Relaxed structures: Si2CSn

In Si2CSn, every Si atom was replaced by Ti, V or Pb. Each began in the structure of Si2CSn, and the atoms and the lattice relaxed within its symmetry.

Si2CSn (Ama2), relaxed in PBEsol (VASP):
{"group": "Ama2", "cell": {"a": 3.163, "b": 10.966, "c": 7.854}, "sites": [["C", "4b", 0.25, 0.3138, 0.0409], ["Si", "4b", 0.25, 0.2806, 0.577], ["Si", "4b", 0.25, 0.4101, 0.8361], ["Sn", "4b", 0.25, 0.3947, 0.296]]}

Ti2CSn (Ama2), unstable to distortion according to a learned potential, relaxed in r2SCAN (VASP):
{"group": "Ama2", "cell": {"a": 3.189, "b": 9.269, "c": 10.162}, "sites": [["C", "4b", 0.25, 0.2817, 0.0447], ["Sn", "4b", 0.25, 0.3557, 0.2556], ["Ti", "4b", 0.25, 0.3404, 0.5779], ["Ti", "4b", 0.25, 0.3715, 0.8719]]}

Ti2CSn (Ama2), unstable to distortion according to a learned potential, relaxed in PBEsol (VASP):
{"group": "Ama2", "cell": {"a": 3.156, "b": 9.21, "c": 9.989}, "sites": [["C", "4b", 0.25, 0.2817, 0.0443], ["Sn", "4b", 0.25, 0.3562, 0.2581], ["Ti", "4b", 0.25, 0.3423, 0.5771], ["Ti", "4b", 0.25, 0.3723, 0.8705]]}

V2CSn (Ama2), unstable to distortion according to a learned potential, relaxed in PBEsol (VASP):
{"group": "Ama2", "cell": {"a": 3.062, "b": 8.599, "c": 9.495}, "sites": [["C", "4b", 0.25, 0.2752, 0.0412], ["Sn", "4b", 0.25, 0.3512, 0.2633], ["V", "4b", 0.25, 0.3555, 0.5772], ["V", "4b", 0.25, 0.3837, 0.8683]]}

Pb2CSn (Ama2), relaxed in PBEsol (VASP):
{"group": "Ama2", "cell": {"a": 3.645, "b": 10.539, "c": 10.543}, "sites": [["C", "4b", 0.25, 0.2859, 0.0713], ["Pb", "4b", 0.25, 0.3514, 0.555], ["Pb", "4b", 0.25, 0.3682, 0.8738], ["Sn", "4b", 0.25, 0.3819, 0.2499]]}
